Zn3CdGe2Pb2As8 (C2)

Zn3CdGe2Pb2As8 was built from Zn2GeSiAs4 (I-42m) by replacing Si by Pb, then replacing 25% of the Zn by Cd in an ordered pattern.

Method
r2SCAN: meta-GGA DFT (VASP), gave the structure
PBEsol: plane-wave DFT (GPAW), relaxed for itself
PET-MAD-S 1.6: machine-learned potential, relaxed for itself

Computing times, on virtual CPUs of a shared AMD EPYC server
Method | k-points | One run
r2SCAN (VASP) | 5×5×4 | not given
PBEsol (GPAW) | 5×5×4 | 3.4 min on 8 CPUs
HSE06 (VASP) | 6×6×4 | not given
PET-MAD-S 1.6 | n/a | under 1 s on 1 CPU
One run is the wall time to compute the 16-atom cell from scratch, at fixed geometry with those k-points, plus any analysis of its bands, orbitals and charges, which differs between methods. HSE06 (VASP) takes its exact exchange from every second k-point along each axis.

The density of states is a broadened average over interpolated bands, and can be 20% or more from the value at the Fermi level itself.

Properties
Formation energy (eV/atom): r2SCAN gives −0.149, PBEsol gives −0.033, PET-MAD-S 1.6 gives −0.146
Volume per atom (Å³): r2SCAN gives 25.25, PBEsol gives 24.93, PET-MAD-S 1.6 gives 25.21
Bulk modulus (GPa): PET-MAD-S 1.6 gives 59
Density of states within 0.4 eV of E_F (states/eV per atom): r2SCAN gives 0.12, PBEsol gives 0.15

It has no band gap in r2SCAN, and the states at the Fermi level are mainly As p. It has none in HSE06 either.

Stability
At 0 K, PET-MAD-S 1.6 finds no imaginary vibration at the zone centre. Its r2SCAN energy of mixing from Zn2GePbAs4 and Cd2GePbAs4 in the I-42m structure is +4 meV/atom.

Structure
The crystal is monoclinic (C2). Its primitive cell in extended XYZ format, in Å:
16
Lattice="2.9477 2.9477 -5.8107 2.9477 2.9477 5.8107 5.8959 -5.8959 0" pbc="T T T"
Pb 8.827 -2.942 0.001
Pb 2.965 -2.954 0.001
Cd 5.896 2.948 -2.897
Zn 8.844 0 2.896
Zn 8.844 0 -2.879
Zn 5.896 2.948 2.879
Ge 5.867 -5.86 -0.002
Ge 5.924 -0.036 -0.002
As 4.485 1.267 -1.491
As 7.482 -1.594 4.213
As 7.163 -4.472 1.524
As 7.249 1.346 1.567
As 7.258 -1.354 -1.598
As 4.359 1.681 4.32
As 10.438 -1.346 1.567
As 4.629 -1.424 1.524